Relaxed structures: Cs2MoBr6

In Cs2MoBr6, one Br atom in 24 was replaced by S, Se or Te. All runs used one cell of 36 atoms, in which the atoms and the lattice relaxed.

S substituting for Br in Cs2MoBr6 (Fm-3m), 1 in 24, spin-polarized, relaxed in r2SCAN:
{"group": "P4mm", "cell": {"a": 10.875, "c": 10.731}, "sites": [["Br", "1a", 0, 0, 0.2367], ["Br", "1a", 0, 0, 0.7556], ["Br", "1b", 0.5, 0.5, 0.7791], ["Br", "2c", 0, 0.5, 0.2592], ["Br", "2c", 0, 0.5, 0.733], ["Br", "4e", 0, 0.2338, 0.9957], ["Br", "4e", 0, 0.2664, 0.4987], ["Br", "4f", 0.2378, 0.5, 0.4932], ["Br", "4f", 0.2657, 0.5, 0.0099], ["Cs", "4d", 0.2465, 0.2465, 0.2516], ["Cs", "4d", 0.258, 0.258, 0.7468], ["Mo", "1a", 0, 0, 0.9947], ["Mo", "1b", 0.5, 0.5, 0.0392], ["Mo", "2c", 0, 0.5, 0.4953], ["S", "1b", 0.5, 0.5, 0.2364]]}

S substituting for Br in Cs2MoBr6 (Fm-3m), 1 in 24, spin-polarized, relaxed in PBEsol:
{"group": "P4mm", "cell": {"a": 10.604, "c": 10.555}, "sites": [["Br", "1a", 0, 0, 0.2339], ["Br", "1a", 0, 0, 0.7548], ["Br", "1b", 0.5, 0.5, 0.7785], ["Br", "2c", 0, 0.5, 0.2561], ["Br", "2c", 0, 0.5, 0.7356], ["Br", "4e", 0, 0.2386, 0.9948], ["Br", "4e", 0, 0.2618, 0.4981], ["Br", "4f", 0.2394, 0.5, 0.4934], ["Br", "4f", 0.2633, 0.5, 0.0107], ["Cs", "4d", 0.2454, 0.2454, 0.2489], ["Cs", "4d", 0.2567, 0.2567, 0.7494], ["Mo", "1a", 0, 0, 0.9926], ["Mo", "1b", 0.5, 0.5, 0.0422], ["Mo", "2c", 0, 0.5, 0.4953], ["S", "1b", 0.5, 0.5, 0.2432]]}

Se substituting for Br in Cs2MoBr6 (Fm-3m), 1 in 24, spin-polarized, relaxed in r2SCAN:
{"group": "P4mm", "cell": {"a": 10.9, "c": 10.704}, "sites": [["Br", "1a", 0, 0, 0.2362], ["Br", "1a", 0, 0, 0.754], ["Br", "1b", 0.5, 0.5, 0.7793], ["Br", "2c", 0, 0.5, 0.2586], ["Br", "2c", 0, 0.5, 0.7332], ["Br", "4e", 0, 0.2334, 0.9946], ["Br", "4e", 0, 0.2669, 0.4986], ["Br", "4f", 0.2373, 0.5, 0.4931], ["Br", "4f", 0.2658, 0.5, 0.0099], ["Cs", "4d", 0.245, 0.245, 0.2505], ["Cs", "4d", 0.2585, 0.2585, 0.7469], ["Mo", "1a", 0, 0, 0.9934], ["Mo", "1b", 0.5, 0.5, 0.0392], ["Mo", "2c", 0, 0.5, 0.4951], ["Se", "1b", 0.5, 0.5, 0.2498]]}

Se substituting for Br in Cs2MoBr6 (Fm-3m), 1 in 24, spin-polarized, relaxed in PBEsol:
{"group": "P4mm", "cell": {"a": 10.628, "c": 10.522}, "sites": [["Br", "1a", 0, 0, 0.2333], ["Br", "1a", 0, 0, 0.7528], ["Br", "1b", 0.5, 0.5, 0.7795], ["Br", "2c", 0, 0.5, 0.2548], ["Br", "2c", 0, 0.5, 0.7357], ["Br", "4e", 0, 0.2382, 0.9935], ["Br", "4e", 0, 0.2622, 0.4977], ["Br", "4f", 0.239, 0.5, 0.4929], ["Br", "4f", 0.2638, 0.5, 0.0116], ["Cs", "4d", 0.2438, 0.2438, 0.248], ["Cs", "4d", 0.257, 0.257, 0.7493], ["Mo", "1a", 0, 0, 0.991], ["Mo", "1b", 0.5, 0.5, 0.0433], ["Mo", "2c", 0, 0.5, 0.4946], ["Se", "1b", 0.5, 0.5, 0.2579]]}

Te substituting for Br in Cs2MoBr6 (Fm-3m), 1 in 24, spin-polarized, relaxed in r2SCAN:
{"group": "P4mm", "cell": {"a": 10.971, "c": 10.648}, "sites": [["Br", "1a", 0, 0, 0.2356], ["Br", "1a", 0, 0, 0.7508], ["Br", "1b", 0.5, 0.5, 0.7781], ["Br", "2c", 0, 0.5, 0.2575], ["Br", "2c", 0, 0.5, 0.7341], ["Br", "4e", 0, 0.2322, 0.9925], ["Br", "4e", 0, 0.2682, 0.4983], ["Br", "4f", 0.2357, 0.5, 0.4939], ["Br", "4f", 0.2655, 0.5, 0.0106], ["Cs", "4d", 0.2416, 0.2416, 0.2477], ["Cs", "4d", 0.2587, 0.2587, 0.7484], ["Mo", "1a", 0, 0, 0.991], ["Mo", "1b", 0.5, 0.5, 0.035], ["Mo", "2c", 0, 0.5, 0.495], ["Te", "1b", 0.5, 0.5, 0.2706]]}

Te substituting for Br in Cs2MoBr6 (Fm-3m), 1 in 24, spin-polarized, relaxed in PBEsol:
{"group": "P4mm", "cell": {"a": 10.692, "c": 10.468}, "sites": [["Br", "1a", 0, 0, 0.2321], ["Br", "1a", 0, 0, 0.7491], ["Br", "1b", 0.5, 0.5, 0.7798], ["Br", "2c", 0, 0.5, 0.2531], ["Br", "2c", 0, 0.5, 0.7361], ["Br", "4e", 0, 0.2371, 0.9912], ["Br", "4e", 0, 0.2635, 0.497], ["Br", "4f", 0.2378, 0.5, 0.4935], ["Br", "4f", 0.2648, 0.5, 0.0131], ["Cs", "4d", 0.2406, 0.2406, 0.2459], ["Cs", "4d", 0.2575, 0.2575, 0.7496], ["Mo", "1a", 0, 0, 0.988], ["Mo", "1b", 0.5, 0.5, 0.0438], ["Mo", "2c", 0, 0.5, 0.4937], ["Te", "1b", 0.5, 0.5, 0.2803]]}
